Relaxed structures: La2AsSe

In La2AsSe, every As atom was replaced by P or Sb. Each began in the structure of La2AsSe, and the atoms and the lattice relaxed within its symmetry.

La2AsSe (R-3m), relaxed in OFR2 (VASP):
{"group": "R-3m", "cell": {"a": 4.3, "c": 21.077}, "sites": [["As", "3a", 0, 0, 0], ["La", "6c", 0, 0, 0.2527], ["Se", "3b", 0, 0, 0.5]]}

La2AsSe (R-3m), relaxed in r2SCAN+D3(BJ)-ATM (our DFT code):
{"group": "R-3m", "cell": {"a": 4.333, "c": 21.254}, "sites": [["As", "3a", 0, 0, 0], ["La", "6c", 0, 0, 0.2529], ["Se", "3b", 0, 0, 0.5]]}

La2PSe (R-3m), relaxed in PBEsol (our DFT code):
{"group": "R-3m", "cell": {"a": 4.228, "c": 20.94}, "sites": [["La", "6c", 0, 0, 0.2549], ["P", "3a", 0, 0, 0], ["Se", "3b", 0, 0, 0.5]]}

La2PSe (R-3m), relaxed in r2SCAN+D3(BJ)-ATM (our DFT code):
{"group": "R-3m", "cell": {"a": 4.27, "c": 21.179}, "sites": [["La", "6c", 0, 0, 0.2554], ["P", "3a", 0, 0, 0], ["Se", "3b", 0, 0, 0.5]]}

La2SbSe (R-3m), relaxed in OFR2 (VASP):
{"group": "R-3m", "cell": {"a": 4.438, "c": 21.556}, "sites": [["La", "6c", 0, 0, 0.2465], ["Sb", "3a", 0, 0, 0], ["Se", "3b", 0, 0, 0.5]]}

La2SbSe (R-3m), relaxed in r2SCAN+D3(BJ)-ATM (our DFT code):
{"group": "R-3m", "cell": {"a": 4.476, "c": 21.737}, "sites": [["La", "6c", 0, 0, 0.2468], ["Sb", "3a", 0, 0, 0], ["Se", "3b", 0, 0, 0.5]]}

La2SbSe (R-3m), held on the lattice of La2AsSe, relaxed in r2SCAN (our DFT code):
{"group": "R-3m", "cell": {"a": 4.35, "c": 21.351}, "sites": [["La", "6c", 0, 0, 0.2462], ["Sb", "3a", 0, 0, 0], ["Se", "3b", 0, 0, 0.5]]}

La2SbSe (R-3m), held on the lattice of La2AsSe, relaxed in PBEsol (our DFT code):
{"group": "R-3m", "cell": {"a": 4.293, "c": 21.008}, "sites": [["La", "6c", 0, 0, 0.2455], ["Sb", "3a", 0, 0, 0], ["Se", "3b", 0, 0, 0.5]]}

La2SbSe (R-3m), held on the lattice of La2AsSe, relaxed in r2SCAN+D3(BJ)-ATM (our DFT code):
{"group": "R-3m", "cell": {"a": 4.333, "c": 21.253}, "sites": [["La", "6c", 0, 0, 0.2461], ["Sb", "3a", 0, 0, 0], ["Se", "3b", 0, 0, 0.5]]}
